Relaxed structures: Cd2Al5

In Cd2Al5, one Cd atom in 10 was replaced by Li, Ga or Ag. All runs used one cell of 35 atoms, in which the atoms and the lattice relaxed.

Cd2Al5 (I4/mmm), relaxed in PBEsol (VASP):
{"group": "I4/mmm", "cell": {"a": 2.927, "c": 29.308}, "sites": [["Al", "2b", 0, 0, 0.5], ["Al", "4e", 0, 0, 0.2165], ["Al", "4e", 0, 0, 0.3498], ["Cd", "4e", 0, 0, 0.0751]]}

Li substituting for Cd in Cd2Al5 (I4/mmm), 1 in 10, relaxed in PBEsol (VASP):
{"group": "I4", "cell": {"a": 6.494, "c": 29.39}, "sites": [["Al", "2a", 0, 0, 0.1012], ["Al", "2a", 0, 0, 0.2491], ["Al", "2a", 0, 0, 0.3828], ["Al", "2a", 0, 0, 0.8163], ["Al", "2a", 0, 0, 0.9509], ["Al", "8c", 0.0978, 0.2968, 0.6011], ["Al", "8c", 0.0982, 0.2967, 0.7487], ["Al", "8c", 0.0989, 0.3007, 0.3159], ["Al", "8c", 0.1004, 0.3004, 0.4502], ["Al", "8c", 0.1004, 0.2999, 0.8833], ["Cd", "2a", 0, 0, 0.5245], ["Cd", "8c", 0.0985, 0.3002, 0.0261], ["Cd", "8c", 0.1177, 0.303, 0.1749], ["Li", "2a", 0, 0, 0.6742]]}

Ga substituting for Cd in Cd2Al5 (I4/mmm), 1 in 10, relaxed in PBEsol (VASP):
{"group": "I4", "cell": {"a": 6.527, "c": 29.23}, "sites": [["Al", "2a", 0, 0, 0.0999], ["Al", "2a", 0, 0, 0.2499], ["Al", "2a", 0, 0, 0.3831], ["Al", "2a", 0, 0, 0.8159], ["Al", "2a", 0, 0, 0.95], ["Al", "8c", 0.0993, 0.3014, 0.3158], ["Al", "8c", 0.0997, 0.2963, 0.7489], ["Al", "8c", 0.1, 0.2997, 0.8834], ["Al", "8c", 0.1001, 0.296, 0.6013], ["Al", "8c", 0.1002, 0.3003, 0.4502], ["Cd", "2a", 0, 0, 0.5254], ["Cd", "8c", 0.0984, 0.3006, 0.0255], ["Cd", "8c", 0.1017, 0.3006, 0.175], ["Ga", "2a", 0, 0, 0.6753]]}

Ag substituting for Cd in Cd2Al5 (I4/mmm), 1 in 10, relaxed in PBEsol (VASP):
{"group": "I4", "cell": {"a": 6.521, "c": 29.222}, "sites": [["Ag", "2a", 0, 0, 0.6763], ["Al", "2a", 0, 0, 0.1008], ["Al", "2a", 0, 0, 0.249], ["Al", "2a", 0, 0, 0.383], ["Al", "2a", 0, 0, 0.8164], ["Al", "2a", 0, 0, 0.9502], ["Al", "8c", 0.0966, 0.2968, 0.6016], ["Al", "8c", 0.0976, 0.2972, 0.7486], ["Al", "8c", 0.1002, 0.3005, 0.45], ["Al", "8c", 0.1005, 0.3003, 0.3156], ["Al", "8c", 0.1006, 0.3002, 0.8832], ["Cd", "2a", 0, 0, 0.5246], ["Cd", "8c", 0.1003, 0.3001, 0.026], ["Cd", "8c", 0.1079, 0.3006, 0.1749]]}
